Relaxed structures: NbRuO4

Biaxial strain was applied to NbRuO4 in the (010) plane. Positive strain is tensile. Indices refer to the conventional cell of the ordered crystal (Cmmm). On the tetragonal axes of the simpler crystal in which Nb and Ru aren't told apart, (010) is of the type {110}. The atoms and the rest of the lattice relaxed, so that the only stress is the imposed one.

NbRuO4 (Cmmm), -1% biaxial strain in the (010) plane, relaxed in r2SCAN (VASP):
{"group": "Cmmm", "cell": {"a": 6.443, "b": 6.637, "c": 3.095}, "sites": [["Nb", "2a", 0, 0, 0], ["O", "4g", 0.1947, 0.5, 0], ["O", "4j", 0, 0.1934, 0.5], ["Ru", "2c", 0, 0.5, 0.5]]}

NbRuO4 (Cmmm), -1% biaxial strain in the (010) plane, relaxed in PBEsol (VASP):
{"group": "Cmmm", "cell": {"a": 6.427, "b": 6.626, "c": 3.062}, "sites": [["Nb", "2a", 0, 0, 0], ["O", "4g", 0.1931, 0.5, 0], ["O", "4j", 0, 0.1966, 0.5], ["Ru", "2c", 0, 0.5, 0.5]]}

NbRuO4 (Cmmm), -0.5% biaxial strain in the (010) plane, relaxed in r2SCAN (VASP):
{"group": "Cmmm", "cell": {"a": 6.476, "b": 6.621, "c": 3.11}, "sites": [["Nb", "2a", 0, 0, 0], ["O", "4g", 0.1948, 0.5, 0], ["O", "4j", 0, 0.1929, 0.5], ["Ru", "2c", 0, 0.5, 0.5]]}

NbRuO4 (Cmmm), -0.5% biaxial strain in the (010) plane, relaxed in PBEsol (VASP):
{"group": "Cmmm", "cell": {"a": 6.46, "b": 6.61, "c": 3.077}, "sites": [["Nb", "2a", 0, 0, 0], ["O", "4g", 0.1931, 0.5, 0], ["O", "4j", 0, 0.196, 0.5], ["Ru", "2c", 0, 0.5, 0.5]]}

NbRuO4 (Cmmm), +0.5% biaxial strain in the (010) plane, relaxed in r2SCAN (VASP):
{"group": "Cmmm", "cell": {"a": 6.541, "b": 6.591, "c": 3.142}, "sites": [["Nb", "2a", 0, 0, 0], ["O", "4g", 0.1951, 0.5, 0], ["O", "4j", 0, 0.1921, 0.5], ["Ru", "2c", 0, 0.5, 0.5]]}

NbRuO4 (Cmmm), +0.5% biaxial strain in the (010) plane, relaxed in PBEsol (VASP):
{"group": "Cmmm", "cell": {"a": 6.525, "b": 6.577, "c": 3.108}, "sites": [["Nb", "2a", 0, 0, 0], ["O", "4g", 0.1931, 0.5, 0], ["O", "4j", 0, 0.1949, 0.5], ["Ru", "2c", 0, 0.5, 0.5]]}

NbRuO4 (Cmmm), +1% biaxial strain in the (010) plane, relaxed in r2SCAN (VASP):
{"group": "Cmmm", "cell": {"a": 6.573, "b": 6.575, "c": 3.157}, "sites": [["Nb", "2a", 0, 0, 0], ["O", "4g", 0.1953, 0.5, 0], ["O", "4j", 0, 0.1916, 0.5], ["Ru", "2c", 0, 0.5, 0.5]]}

NbRuO4 (Cmmm), +1% biaxial strain in the (010) plane, relaxed in PBEsol (VASP):
{"group": "Cmmm", "cell": {"a": 6.557, "b": 6.561, "c": 3.123}, "sites": [["Nb", "2a", 0, 0, 0], ["O", "4g", 0.1931, 0.5, 0], ["O", "4j", 0, 0.1943, 0.5], ["Ru", "2c", 0, 0.5, 0.5]]}

NbRuO4 (Cmmm), +1% biaxial strain in the (010) plane, other dimensions held, relaxed in r2SCAN (VASP):
{"group": "Cmmm", "cell": {"a": 6.573, "b": 6.606, "c": 3.157}, "sites": [["Nb", "2a", 0, 0, 0], ["O", "4g", 0.1953, 0.5, 0], ["O", "4j", 0, 0.1916, 0.5], ["Ru", "2c", 0, 0.5, 0.5]]}

NbRuO4 (Cmmm), +1% biaxial strain in the (010) plane, other dimensions held, relaxed in PBEsol (VASP):
{"group": "Cmmm", "cell": {"a": 6.557, "b": 6.593, "c": 3.123}, "sites": [["Nb", "2a", 0, 0, 0], ["O", "4g", 0.1931, 0.5, 0], ["O", "4j", 0, 0.1943, 0.5], ["Ru", "2c", 0, 0.5, 0.5]]}
